Relaxed structures from a DFT study of Ga on Cd's site in CdS (P63mc)

They can include metastable forms and reference structures, such as a clean host or a free molecule. Learned potentials proposed many of the starting structures, and made any amorphous part.

A periodic cell (Cd23GaS24, charge +1), relaxed in r2SCAN+rVV10:
48
Lattice="8.2872 0 -6.7361 -4.1436 7.1769 -6.7361 4.1436 7.1769 6.7361" pbc="T T T"
S 4.119 4.779 -7.575
S 6.198 8.34 -7.607
S 2.044 8.386 -7.608
Cd 6.195 5.946 -6.753
Cd 4.164 2.412 -6.704
Ga 8.282 2.388 -6.735
Cd 2.048 5.99 -6.737
Cd 8.271 9.539 -6.736
Cd 4.134 9.562 -6.737
S 8.298 2.397 -4.422
S 4.138 2.396 -4.169
S -2.056 5.973 -4.17
S 2.055 5.983 -4.192
S 6.218 5.983 -4.223
S 0.007 9.578 -4.226
S 4.151 9.575 -4.202
S 8.31 9.558 -4.191
S 6.228 13.164 -4.226
Cd 2.048 1.211 -3.362
Cd 6.226 1.195 -3.411
Cd 0.015 4.752 -3.361
Cd 4.141 4.807 -3.377
Cd 8.285 4.792 -3.41
Cd -2.053 8.379 -3.41
Cd 2.077 8.379 -3.372
Cd 6.225 8.376 -3.372
Cd 0.026 11.964 -3.379
Cd 4.156 11.97 -3.374
Cd 8.284 11.953 -3.377
S 8.306 4.785 -0.871
S 1.875 1.289 -0.758
S -0.002 4.567 -0.758
S 4.145 4.793 -0.838
S 2.048 8.32 -0.831
S 6.258 8.378 -0.832
S 10.538 8.481 -0.756
S -0.002 11.939 -0.84
S 4.103 11.99 -0.833
Cd 4.136 9.561 -0.062
Cd 4.116 2.407 -0.02
Cd 2.073 5.939 0.034
Cd 6.231 5.98 -0.003
Cd 10.381 5.978 -0.02
Cd 2.028 13.156 0.031
S 6.231 6.005 2.543
S 4.153 9.573 2.493
S 2.083 5.997 2.569
Cd 2.11 8.402 3.374

A periodic cell (Cd23GaS24, charge -1), relaxed in r2SCAN+rVV10:
48
Lattice="8.2872 0 -6.7361 -4.1436 7.1769 -6.7361 4.1436 7.1769 6.7361" pbc="T T T"
Cd 4.141 4.853 -10.139
Cd 6.157 8.381 -10.073
S 4.168 4.854 -7.59
S 6.238 8.343 -7.539
S 2.068 8.401 -7.53
Cd 4.202 2.451 -6.779
Cd 6.366 5.902 -6.781
Cd -2.018 6.002 -6.766
Cd 4.174 9.578 -6.76
Cd 2.087 5.994 -6.728
Ga 8.301 0.919 -6.135
S 4.14 2.408 -4.23
S 8.27 2.478 -4.161
S -2.013 5.982 -4.192
S 2.031 5.963 -4.191
S 6.188 6.027 -4.223
S -0.048 9.573 -4.207
S 4.103 9.584 -4.212
S 8.263 9.626 -4.236
S 6.162 13.188 -4.184
Cd 2.042 1.235 -3.384
Cd 4.132 4.798 -3.383
Cd 8.275 4.874 -3.375
Cd 2.025 8.366 -3.399
Cd 6.199 8.413 -3.397
Cd 4.096 11.975 -3.379
Cd 6.21 1.24 -3.331
Cd -0.013 4.762 -3.194
S 2.083 1.251 -0.868
S 2.092 8.347 -0.858
S 6.256 8.404 -0.856
S 10.387 8.455 -0.893
S 0.028 11.949 -0.877
S 4.163 4.83 -0.843
S 8.322 4.806 -0.822
S 4.173 11.949 -0.844
S 0.025 4.52 -0.721
Cd 1.971 5.916 -0.079
Cd 4.116 2.44 -0.014
Cd 6.243 6.012 -0.021
Cd 10.389 6.042 -0.021
Cd 0.032 9.569 -0.042
Cd 4.163 9.554 -0.025
S 2.06 6.032 2.485
S 6.182 6.004 2.517
S 4.137 9.606 2.491
Cd 4.098 4.803 3.33
Cd 2.058 8.418 3.328

A periodic cell (Cd47GaS48, charge +1), relaxed in r2SCAN+rVV10:
96
Lattice="0 0 13.4722 12.4308 7.1769 0 0 14.3539 0" pbc="T T T"
Cd 2.078 5.931 0.021
Cd 6.218 5.981 -0.001
Cd 8.313 9.594 0.019
Ga 12.43 9.564 0.001
Cd 10.338 13.107 0
Cd 2.018 13.159 0.02
Cd 6.193 13.156 -0.001
Cd 12.426 16.721 -0.001
S 0.002 2.389 2.313
S 4.142 2.398 2.525
S 2.078 5.97 2.539
S 6.225 5.983 2.534
S 0 9.56 2.535
S 4.146 9.566 2.529
S 8.296 9.575 2.538
S 10.355 13.145 2.526
S 2.062 13.156 2.539
S 6.209 13.158 2.534
S 8.29 16.744 2.521
S 10.37 20.333 2.524
Cd 10.36 8.364 3.32
Cd 12.427 11.966 3.321
Cd 2.085 15.549 3.32
Cd 4.162 4.786 3.382
Cd 2.075 8.376 3.38
Cd 6.214 8.371 3.38
Cd 4.145 11.955 3.38
Cd 8.276 11.971 3.384
Cd 10.356 15.546 3.372
Cd 6.22 15.55 3.371
Cd 8.292 19.134 3.372
Cd 12.425 19.121 3.383
S 2.059 1.205 5.848
S 0 4.765 5.848
S 10.379 8.38 5.848
S 4.141 4.777 5.917
S 2.074 8.364 5.917
S 6.223 8.376 5.917
S 4.136 11.962 5.917
S 8.294 11.959 5.919
S 10.359 15.536 5.909
S 6.207 15.553 5.908
S 8.298 19.142 5.909
S 12.428 19.142 5.919
Cd 0.003 2.391 6.699
Cd 4.13 2.384 6.741
Cd 2.061 5.968 6.735
Cd 6.22 5.979 6.735
Cd 10.361 5.997 6.741
Cd 4.145 9.567 6.747
Cd 8.306 9.562 6.735
Cd 10.374 13.145 6.742
Cd 2.068 13.173 6.735
Cd 6.214 13.158 6.736
Cd 8.288 16.744 6.731
Cd 12.43 16.741 6.736
S 0.004 2.39 9.238
S 2.052 5.966 9.288
S 6.222 5.983 9.274
S 10.361 6.009 9.295
S 0.003 9.561 9.275
S 4.145 9.566 9.289
S 8.313 9.552 9.288
S 10.385 13.138 9.296
S 2.073 13.181 9.289
S 6.211 13.155 9.274
S 4.122 16.731 9.296
S 8.29 16.743 9.272
Cd 2.044 1.206 10.104
Cd 0.009 4.749 10.105
Cd 4.149 4.787 10.078
Cd 2.073 8.367 10.104
Cd 6.222 8.374 10.102
Cd 10.39 8.394 10.106
Cd 0.001 11.956 10.075
Cd 4.14 11.961 10.102
Cd 8.284 11.958 10.076
Cd 6.217 15.548 10.092
Cd 10.36 15.543 10.092
Cd 8.291 19.137 10.091
S 4.141 4.782 12.616
S 8.316 4.813 12.637
S 2.058 8.314 12.647
S 6.261 8.383 12.646
S 4.094 11.989 12.646
S 8.271 11.957 12.616
S 10.364 15.492 12.638
S 6.162 15.556 12.637
S 12.425 19.121 12.616
S 1.881 1.294 12.705
S -0.001 4.565 12.706
S 10.541 8.478 12.708
Cd 4.109 2.415 13.47
Cd 4.139 9.562 13.46
Cd 8.282 16.739 13.452
Cd 10.393 20.336 13.471

A periodic cell (Cd23GaS24, charge +1), relaxed in HSE06:
48
Lattice="8.2872 0 -6.7361 -4.1436 7.1769 -6.7361 4.1436 7.1769 6.7361" pbc="T T T"
S 4.118 4.78 -7.576
S 6.201 8.344 -7.607
S 2.045 8.385 -7.607
Cd 6.189 5.951 -6.751
Cd 6.238 13.147 -6.753
Cd 4.153 2.416 -6.702
Ga 8.284 2.388 -6.735
Cd 2.048 5.988 -6.737
Cd 8.275 9.541 -6.736
Cd 4.135 9.562 -6.734
S 8.295 2.397 -4.411
S 4.135 2.398 -4.169
S -2.058 5.971 -4.17
S 2.057 5.983 -4.192
S 6.216 5.985 -4.222
S 0.009 9.578 -4.223
S 4.151 9.574 -4.2
S 8.307 9.557 -4.192
S 6.226 13.159 -4.223
Cd 6.216 1.188 -3.41
Cd 0.015 4.75 -3.372
Cd 4.142 4.808 -3.377
Cd 8.285 4.801 -3.409
Cd -2.047 8.376 -3.409
Cd 2.077 8.377 -3.372
Cd 6.225 8.376 -3.372
Cd 0.027 11.963 -3.379
Cd 4.153 11.969 -3.373
Cd 8.283 11.95 -3.378
S 8.305 4.784 -0.871
S 1.886 1.283 -0.762
S -0.001 4.577 -0.761
S 4.148 4.795 -0.839
S 2.05 8.323 -0.833
S 6.254 8.379 -0.833
S 10.529 8.478 -0.759
S -0.001 11.938 -0.841
S 4.107 11.988 -0.834
Cd 4.136 9.562 -0.059
Cd 4.124 2.414 -0.017
Cd 2.083 5.946 0.035
Cd 6.23 5.982 -0.002
Cd 2.031 13.146 0.033
S 6.23 6.004 2.543
S 4.152 9.572 2.491
S 2.085 5.997 2.568
Cd 2.109 8.402 3.365
Cd 6.188 8.388 3.364

A periodic cell (Cd23GaS24, net moment 1 μB), relaxed in HSE06:
48
Lattice="8.2872 0 -6.7361 -4.1436 7.1769 -6.7361 4.1436 7.1769 6.7361" pbc="T T T"
Cd 2.094 8.363 -10.125
S 4.119 4.758 -7.567
S 6.192 8.33 -7.589
S 2.037 8.361 -7.589
Cd 4.151 2.382 -6.707
Ga 8.274 2.371 -6.725
Cd 6.192 5.934 -6.745
Cd 2.045 5.965 -6.73
Cd 4.122 9.544 -6.731
Cd 8.263 9.527 -6.729
Cd 6.218 13.141 -6.744
S 8.303 2.385 -4.388
S 4.151 2.383 -4.171
S -2.047 5.968 -4.172
S 2.076 5.966 -4.187
S 6.232 5.973 -4.214
S 0.016 9.564 -4.209
S 4.159 9.565 -4.194
S 8.317 9.553 -4.186
S 6.234 13.154 -4.211
Cd 2.061 1.206 -3.357
Cd 0.023 4.749 -3.358
Cd 4.163 4.789 -3.367
Cd 8.299 4.78 -3.389
Cd -2.051 8.373 -3.388
Cd 2.089 8.361 -3.366
Cd 6.236 8.367 -3.367
Cd 8.299 11.949 -3.369
Cd 0.029 11.952 -3.364
Cd 4.162 11.961 -3.364
S 8.29 4.768 -0.852
S 1.89 1.27 -0.762
S -0.008 4.568 -0.766
S 4.137 4.774 -0.828
S 2.042 8.314 -0.829
S 6.236 8.359 -0.828
S 10.512 8.45 -0.761
S -0.011 11.929 -0.826
S 4.102 11.967 -0.826
Cd 4.114 2.389 -0.004
Cd 2.06 5.929 0.027
Cd 6.216 5.965 0.009
Cd 4.124 9.544 -0.044
Cd 2.026 13.145 0.031
S 4.157 9.562 2.505
S 2.091 5.979 2.562
S 6.233 5.994 2.553
Cd 2.11 8.38 3.379

A periodic cell (Cd23GaS24, charge -1), relaxed in HSE06:
48
Lattice="8.2872 0 -6.7361 -4.1436 7.1769 -6.7361 4.1436 7.1769 6.7361" pbc="T T T"
Cd 4.144 4.853 -10.142
Cd 6.178 8.383 -10.07
S 4.15 4.842 -7.594
S 6.23 8.342 -7.542
S 2.068 8.394 -7.534
Cd 4.186 2.445 -6.777
Cd 6.334 5.905 -6.776
Cd -2.036 5.99 -6.753
Cd 4.168 9.573 -6.757
Cd 2.075 5.988 -6.727
Ga 8.295 0.934 -6.141
S 4.152 2.417 -4.229
S -2.018 5.988 -4.181
S 2.045 5.973 -4.189
S 6.199 6.032 -4.214
S -0.03 9.578 -4.209
S 4.113 9.592 -4.211
S 8.271 9.629 -4.238
S 6.174 13.19 -4.19
S 8.281 2.462 -4.136
Cd 2.057 1.234 -3.385
Cd 4.144 4.805 -3.384
Cd 8.283 4.869 -3.376
Cd 2.04 8.372 -3.395
Cd 6.208 8.42 -3.399
Cd 4.112 11.984 -3.381
Cd 6.216 1.236 -3.332
Cd -0.005 4.765 -3.218
S 2.095 1.226 -0.87
S 2.077 8.342 -0.856
S 6.242 8.403 -0.859
S 10.355 8.423 -0.891
S 0.015 11.944 -0.875
S 4.162 4.825 -0.846
S 8.306 4.799 -0.825
S 4.157 11.954 -0.847
S 0.013 4.588 -0.75
Cd 1.981 5.917 -0.063
Cd 4.119 2.433 -0.017
Cd 6.235 6.013 -0.02
Cd 10.376 6.018 -0.024
Cd 0.021 9.567 -0.041
Cd 4.147 9.555 -0.032
S 2.066 6.038 2.5
S 6.192 6.005 2.518
S 4.148 9.599 2.486
Cd 4.107 4.804 3.331
Cd 2.068 8.429 3.332

A periodic cell (Cd23GaS24, charge +1), relaxed in DD-RSH-CAM:
48
Lattice="8.2872 0 -6.7361 -4.1436 7.1769 -6.7361 4.1436 7.1769 6.7361" pbc="T T T"
S 4.119 4.779 -7.575
S 6.198 8.34 -7.607
S 2.044 8.386 -7.608
Cd 6.195 5.946 -6.753
Cd 4.164 2.412 -6.704
Ga 8.282 2.388 -6.735
Cd 2.048 5.99 -6.737
Cd 8.271 9.539 -6.736
Cd 4.134 9.562 -6.737
S 8.298 2.397 -4.422
S 4.138 2.396 -4.169
S -2.056 5.973 -4.17
S 2.055 5.983 -4.192
S 6.218 5.983 -4.223
S 0.007 9.578 -4.226
S 4.151 9.575 -4.202
S 8.31 9.558 -4.191
S 6.228 13.164 -4.226
Cd 2.048 1.211 -3.362
Cd 6.226 1.195 -3.411
Cd 0.015 4.752 -3.361
Cd 4.141 4.807 -3.377
Cd 8.285 4.792 -3.41
Cd -2.053 8.379 -3.41
Cd 2.077 8.379 -3.372
Cd 6.225 8.376 -3.372
Cd 0.026 11.964 -3.379
Cd 4.156 11.97 -3.374
Cd 8.284 11.953 -3.377
S 8.306 4.785 -0.871
S 1.875 1.289 -0.758
S -0.002 4.567 -0.758
S 4.145 4.793 -0.838
S 2.048 8.32 -0.831
S 6.258 8.378 -0.832
S 10.538 8.481 -0.756
S -0.002 11.939 -0.84
S 4.103 11.99 -0.833
Cd 4.136 9.561 -0.062
Cd 4.116 2.407 -0.02
Cd 2.073 5.939 0.034
Cd 6.231 5.98 -0.003
Cd 10.381 5.978 -0.02
Cd 2.028 13.156 0.031
S 6.231 6.005 2.543
S 4.153 9.573 2.493
S 2.083 5.997 2.569
Cd 2.11 8.402 3.374

A periodic cell (Cd23GaS24, charge -1), relaxed in DD-RSH-CAM:
48
Lattice="8.2872 0 -6.7361 -4.1436 7.1769 -6.7361 4.1436 7.1769 6.7361" pbc="T T T"
Cd 4.144 4.855 -10.144
Cd 6.178 8.383 -10.07
S 4.15 4.844 -7.595
S 6.23 8.339 -7.54
S 2.066 8.395 -7.533
Cd 4.189 2.447 -6.777
Cd 6.337 5.901 -6.776
Cd -2.041 5.991 -6.751
Cd 4.168 9.574 -6.757
Cd 2.075 5.988 -6.727
Ga 8.295 0.948 -6.145
S 4.152 2.416 -4.228
S -2.013 5.987 -4.178
S 2.043 5.971 -4.188
S 6.198 6.032 -4.215
S -0.031 9.576 -4.209
S 4.112 9.591 -4.212
S 8.272 9.63 -4.237
S 6.171 13.19 -4.188
S 8.281 2.463 -4.143
Cd 2.056 1.236 -3.385
Cd 4.143 4.804 -3.385
Cd 8.283 4.871 -3.379
Cd 2.04 8.371 -3.395
Cd 6.208 8.421 -3.399
Cd 4.109 11.983 -3.379
Cd 6.216 1.236 -3.332
Cd -0.003 4.761 -3.213
S 2.087 1.231 -0.867
S 2.077 8.338 -0.855
S 6.245 8.404 -0.859
S 10.364 8.429 -0.888
S 0.015 11.94 -0.88
S 4.163 4.827 -0.846
S 8.308 4.8 -0.827
S 4.154 11.955 -0.845
S 0.014 4.571 -0.741
Cd 1.98 5.913 -0.063
Cd 4.116 2.435 -0.017
Cd 6.236 6.014 -0.02
Cd 10.38 6.019 -0.023
Cd 0.021 9.565 -0.042
Cd 4.148 9.554 -0.034
S 2.066 6.041 2.499
S 6.191 6.006 2.518
S 4.148 9.6 2.484
Cd 4.107 4.803 3.327
Cd 2.07 8.431 3.332

A periodic cell (Cd23GaS24, net moment 1 μB), relaxed in DD-RSH-CAM:
48
Lattice="8.2872 0 -6.7361 -4.1436 7.1769 -6.7361 4.1436 7.1769 6.7361" pbc="T T T"
Cd 2.096 8.364 -10.127
S 4.119 4.757 -7.566
S 6.191 8.329 -7.59
S 2.036 8.362 -7.59
Cd 4.153 2.382 -6.707
Ga 8.275 2.371 -6.726
Cd 6.193 5.933 -6.746
Cd 2.046 5.966 -6.73
Cd 4.122 9.544 -6.731
Cd 8.262 9.527 -6.729
Cd 6.219 13.143 -6.745
S 8.303 2.386 -4.398
S 4.151 2.383 -4.17
S -2.046 5.969 -4.171
S 2.075 5.965 -4.186
S 6.233 5.972 -4.215
S 0.015 9.565 -4.21
S 4.159 9.565 -4.193
S 8.318 9.552 -4.185
S 6.234 13.154 -4.212
Cd 2.061 1.207 -3.356
Cd 0.022 4.748 -3.357
Cd 4.163 4.789 -3.367
Cd 8.299 4.779 -3.391
Cd -2.052 8.374 -3.39
Cd 2.088 8.362 -3.366
Cd 6.237 8.367 -3.367
Cd 8.299 11.949 -3.369
Cd 0.029 11.952 -3.364
Cd 4.163 11.961 -3.364
S 8.291 4.768 -0.853
S 1.884 1.273 -0.759
S -0.009 4.56 -0.763
S 4.136 4.774 -0.828
S 2.041 8.312 -0.828
S 6.238 8.359 -0.827
S 10.52 8.455 -0.758
S -0.011 11.929 -0.826
S 4.101 11.968 -0.825
Cd 4.112 2.389 -0.005
Cd 2.059 5.927 0.028
Cd 6.216 5.964 0.009
Cd 4.124 9.543 -0.046
Cd 2.025 13.147 0.032
S 4.157 9.562 2.504
S 2.09 5.98 2.563
S 6.233 5.995 2.555
Cd 2.111 8.38 3.381
